Computed properties of Pb5C3 (Pmm2)

This crystal was derived from Ge5Si3 (Pmm2; itself made from Ge by substitution) by replacing Si by C, then replacing Ge by Pb.

We optimised the atoms and lattice with plane-wave PBEsol in Quantum ESPRESSO, keeping the symmetry. For comparison we relaxed it with the machine-learned potential PET-MAD-S 1.6 and PBE (VASP).

Computing times, on virtual CPUs of a shared server
Method | k-points | One run
PBEsol (Quantum ESPRESSO) | 10×5×7 | 4 min on 8 CPUs
PBE (VASP) | 10×5×7 | not given
LAK (VASP) | 10×5×7 | not given
PET-MAD-S 1.6 | n/a | under 1 s on 1 CPU
One run is the wall time to compute the 8-atom cell from scratch, at fixed geometry with those k-points, plus any analysis of its bands, orbitals and charges, which differs between methods.

The density of states is a broadened average over interpolated bands, and can be 20% or more from the value at the Fermi level itself. The formation energy's elemental references include diamond-cubic C.

Orthorhombic, Pmm2 (No. 25), with a = 3.703 Å, b = 8.646 Å, c = 5.626 Å
C 2g (0, 0.289, 0.983), 1d (1/2, 1/2, 0.490)
Pb 2h (1/2, 0.302, 0.221), 1c (1/2, 0, 0.467), 1a (0, 0, 0.906), 1b (0, 1/2, 0.728)

Formation energy (eV/atom): PBEsol gives 1.305, PET-MAD-S 1.6 gives 1.254, PBE gives 1.269
Volume per atom (Å³): PBEsol gives 22.52, PET-MAD-S 1.6 gives 23.29, PBE gives 23.82
Bulk modulus (GPa): PET-MAD-S 1.6 gives 57
Density of states at E_F (states/eV per atom): PBEsol gives 0.29, PBE gives 0.33

It has no band gap in PBEsol, and the states at the Fermi level are mainly C p and Pb p.

At 0 K, PET-MAD-S 1.6 finds it unstable, with imaginary vibration in a supercell of 32 atoms (down to 32i cm⁻¹). In PBEsol it is unstable against its elements.